Relaxed structures: LiLa2FeO6

In LiLa2FeO6, one Li atom in 4 was replaced by Ti, V or Br. All runs used one cell of 40 atoms, in which the atoms and the lattice relaxed.

Ti substituting for Li in LiLa2FeO6 (R-3), 1 in 4, spin-polarized, not the ground state, relaxed in r2SCAN:
{"group": "R-3", "cell": {"a": 11.035, "c": 13.252}, "sites": [["Fe", "3b", 0, 0, 0.5], ["Fe", "9d", 0, 0.5, 0.5], ["La", "6c", 0, 0, 0.2476], ["La", "18f", 0.013, 0.4995, 0.2516], ["Li", "9e", 0, 0.5, 0], ["O", "18f", 0.0035, 0.2257, 0.7615], ["O", "18f", 0.0223, 0.7358, 0.7425], ["O", "18f", 0.0296, 0.8734, 0.9161], ["O", "18f", 0.0665, 0.1575, 0.4206], ["Ti", "3a", 0, 0, 0]]}

Ti substituting for Li in LiLa2FeO6 (R-3), 1 in 4, spin-polarized, not the ground state, relaxed in PBEsol (doubtful):
{"group": "R-3", "cell": {"a": 10.803, "c": 13.032}, "sites": [["Fe", "3b", 0, 0, 0.5], ["Fe", "9d", 0, 0.5, 0.5], ["La", "6c", 0, 0, 0.2554], ["La", "18f", 0.0124, 0.5032, 0.2489], ["Li", "9e", 0, 0.5, 0], ["O", "18f", 0.0044, 0.2292, 0.7572], ["O", "18f", 0.0134, 0.7338, 0.7472], ["O", "18f", 0.0532, 0.8858, 0.9154], ["O", "18f", 0.0673, 0.1603, 0.4193], ["Ti", "3a", 0, 0, 0]]}

Ti substituting for Li in LiLa2FeO6 (R-3), 1 in 4, spin-polarized, not the ground state, relaxed in r2SCAN+rVV10:
{"group": "R-3", "cell": {"a": 10.99, "c": 13.203}, "sites": [["Fe", "3b", 0, 0, 0.5], ["Fe", "9d", 0, 0.5, 0.5], ["La", "6c", 0, 0, 0.2481], ["La", "18f", 0.0128, 0.4997, 0.2513], ["Li", "9e", 0, 0.5, 0], ["O", "18f", 0.0027, 0.2261, 0.7613], ["O", "18f", 0.0212, 0.7362, 0.7426], ["O", "18f", 0.0313, 0.8742, 0.9162], ["O", "18f", 0.0674, 0.1579, 0.4204], ["Ti", "3a", 0, 0, 0]]}

V substituting for Li in LiLa2FeO6 (R-3), 1 in 4, spin-polarized, not the ground state, relaxed in r2SCAN:
{"group": "R-3", "cell": {"a": 10.994, "c": 13.213}, "sites": [["Fe", "3b", 0, 0, 0.5], ["Fe", "9d", 0, 0.5, 0.5], ["La", "6c", 0, 0, 0.2508], ["La", "18f", 0.0174, 0.5023, 0.2502], ["Li", "9e", 0, 0.5, 0], ["O", "18f", 0.0044, 0.2273, 0.7611], ["O", "18f", 0.0215, 0.7365, 0.744], ["O", "18f", 0.0294, 0.878, 0.9185], ["O", "18f", 0.0694, 0.1602, 0.4193], ["V", "3a", 0, 0, 0]]}

V substituting for Li in LiLa2FeO6 (R-3), 1 in 4, spin-polarized, not the ground state, relaxed in PBEsol:
{"group": "R-3", "cell": {"a": 10.927, "c": 13.09}, "sites": [["Fe", "3b", 0, 0, 0.5], ["Fe", "9d", 0, 0.5, 0.5], ["La", "6c", 0, 0, 0.2495], ["La", "18f", 0.0174, 0.501, 0.2508], ["Li", "9e", 0, 0.5, 0], ["O", "18f", 0.0028, 0.226, 0.7617], ["O", "18f", 0.0221, 0.7368, 0.7422], ["O", "18f", 0.0271, 0.8758, 0.9177], ["O", "18f", 0.0699, 0.1601, 0.4193], ["V", "3a", 0, 0, 0]]}

V substituting for Li in LiLa2FeO6 (R-3), 1 in 4, spin-polarized, not the ground state, relaxed in r2SCAN+rVV10:
{"group": "R-3", "cell": {"a": 10.947, "c": 13.166}, "sites": [["Fe", "3b", 0, 0, 0.5], ["Fe", "9d", 0, 0.5, 0.5], ["La", "6c", 0, 0, 0.2513], ["La", "18f", 0.017, 0.5026, 0.25], ["Li", "9e", 0, 0.5, 0], ["O", "18f", 0.0036, 0.2279, 0.761], ["O", "18f", 0.0204, 0.737, 0.7441], ["O", "18f", 0.0311, 0.8789, 0.9185], ["O", "18f", 0.0702, 0.1604, 0.4192], ["V", "3a", 0, 0, 0]]}

Br substituting for Li in LiLa2FeO6 (R-3), 1 in 4, spin-polarized, not the ground state, relaxed in r2SCAN:
{"group": "R-3", "cell": {"a": 11.088, "c": 13.257}, "sites": [["Br", "3a", 0, 0, 0], ["Fe", "3b", 0, 0, 0.5], ["Fe", "9d", 0, 0.5, 0.5], ["La", "6c", 0, 0, 0.2506], ["La", "18f", 0.0212, 0.5007, 0.251], ["Li", "9e", 0, 0.5, 0], ["O", "18f", 0.0053, 0.2267, 0.7612], ["O", "18f", 0.0241, 0.7368, 0.7426], ["O", "18f", 0.0251, 0.8697, 0.9142], ["O", "18f", 0.0688, 0.1595, 0.4194]]}

Br substituting for Li in LiLa2FeO6 (R-3), 1 in 4, spin-polarized, not the ground state, relaxed in PBEsol:
{"group": "R-3", "cell": {"a": 10.972, "c": 13.123}, "sites": [["Br", "3a", 0, 0, 0], ["Fe", "3b", 0, 0, 0.5], ["Fe", "9d", 0, 0.5, 0.5], ["La", "6c", 0, 0, 0.2521], ["La", "18f", 0.0203, 0.5004, 0.2509], ["Li", "9e", 0, 0.5, 0], ["O", "18f", 0.004, 0.2262, 0.7607], ["O", "18f", 0.022, 0.7364, 0.7421], ["O", "18f", 0.0319, 0.872, 0.9138], ["O", "18f", 0.0692, 0.16, 0.4192]]}

Br substituting for Li in LiLa2FeO6 (R-3), 1 in 4, spin-polarized, not the ground state, relaxed in r2SCAN+rVV10:
{"group": "R-3", "cell": {"a": 11.041, "c": 13.209}, "sites": [["Br", "3a", 0, 0, 0], ["Fe", "3b", 0, 0, 0.5], ["Fe", "9d", 0, 0.5, 0.5], ["La", "6c", 0, 0, 0.2512], ["La", "18f", 0.0208, 0.5008, 0.2505], ["Li", "9e", 0, 0.5, 0], ["O", "18f", 0.0043, 0.2271, 0.7613], ["O", "18f", 0.023, 0.7374, 0.7427], ["O", "18f", 0.0268, 0.8704, 0.9144], ["O", "18f", 0.0695, 0.1598, 0.4192]]}
